Relaxed structures: TeI4

One point defect at a time was put into TeI4: I vacancy (site 3 of 4); I vacancy (site 4 of 4); Li interstitial. The perfect cell has 30 atoms. Its lattice was held, and the atoms relaxed.

A neutral I vacancy (site 3 of 4) in TeI4 (P-1), 30-atom cell, spin-polarized, relaxed in rVV10:
29
Lattice="6.8697 -8.4985 1.8313 0.3613 8.4945 7.2491 -6.5002 -8.4948 5.4224" pbc="T T T"
Te 0.124 1.338 1.82
I -1.812 -5.288 2.933
I -1.597 -1.094 3.064
I 1.925 -7.357 4.19
I 2.002 -3.278 4.174
I 1.976 1.113 4.185
I 5.249 -5.242 4.863
Te 0.285 -1.38 5.439
Te 0.229 -9.783 5.499
I -4.69 -9.581 5.902
I -4.674 -5.238 5.966
I -1.532 -7.498 6.638
I -1.441 -11.767 6.704
I -1.396 -3.348 6.654
I -1.47 1.004 6.719
I 2.164 -9.525 7.803
I 2.169 -1.073 7.785
I 2.135 3.28 7.831
I 2.277 -5.174 7.944
I 5.371 -3.301 8.488
I 5.502 1.1 8.485
Te 0.414 1.336 9.074
Te 0.589 -7.075 9.212
I -4.507 -3.22 9.556
I -1.219 -9.549 10.311
I -1.238 -1.111 10.293
I -1.187 -5.208 10.373
I 2.382 -3.243 11.512
Te 0.592 -9.916 12.702

A neutral I vacancy (site 4 of 4) in TeI4 (P-1), 30-atom cell, spin-polarized, relaxed in rVV10:
29
Lattice="6.8697 -8.4985 1.8313 0.3613 8.4945 7.2491 -6.5002 -8.4948 5.4224" pbc="T T T"
Te 0.112 1.349 1.798
I -1.65 -5.234 3.08
I -1.621 -1.087 3.079
I 1.915 -7.391 4.225
I 1.985 -3.281 4.209
I 2 1.045 4.154
I 5.274 -5.219 4.883
Te 0.349 -9.945 5.407
Te 0.258 -1.353 5.426
I -4.718 -9.609 6.014
I -4.531 -5.287 6.078
I -1.422 -11.736 6.736
I -1.465 -3.277 6.677
I -1.438 1.099 6.698
I 2.145 -9.568 7.805
I 2.152 -5.211 7.818
I 2.141 -1.072 7.811
I 2.14 3.268 7.824
I 5.382 -3.231 8.475
I 5.477 1.159 8.513
Te 0.342 -7.093 8.933
Te 0.43 1.342 9.051
I -4.529 -3.281 9.629
I -1.333 -5.193 10.2
I -1.245 -9.528 10.332
I -1.266 -1.077 10.405
I 2.367 -3.354 11.418
I 2.456 -7.52 11.499
Te 0.676 -9.789 12.656

A neutral Li interstitial in TeI4 (P-1), 30-atom cell, relaxed in rVV10:
31
Lattice="6.8697 -8.4985 1.8313 0.3613 8.4945 7.2491 -6.5002 -8.4948 5.4224" pbc="T T T"
Te 0.075 1.384 1.775
I -1.658 -5.238 3.058
I -1.652 -1.101 3.072
I 1.974 -7.394 4.197
I 1.994 -3.244 4.177
I 1.993 1.118 4.175
I 5.21 -5.212 4.856
Te 0.293 -1.269 5.339
Te 0.233 -9.789 5.496
I -4.666 -9.545 5.99
I -4.625 -5.191 6.025
I -1.452 -11.781 6.667
I -1.452 -7.443 6.705
I -1.429 -3.269 6.674
I -1.42 1.092 6.685
I 2.227 -9.573 7.823
I 2.179 -1.085 7.804
I 2.193 -5.232 7.852
I 2.239 3.297 7.854
I 5.418 -3.311 8.488
I 5.421 1.05 8.526
Li 0.448 -3.213 9.037
Te 0.466 -7.291 9.114
Te 0.464 1.385 9.067
I -4.528 -3.288 9.627
I -1.3 -9.581 10.314
I -1.281 -5.244 10.303
I -1.292 -1.126 10.296
I 2.36 -7.421 11.442
I 2.324 -3.254 11.431
Te 0.658 -9.876 12.731
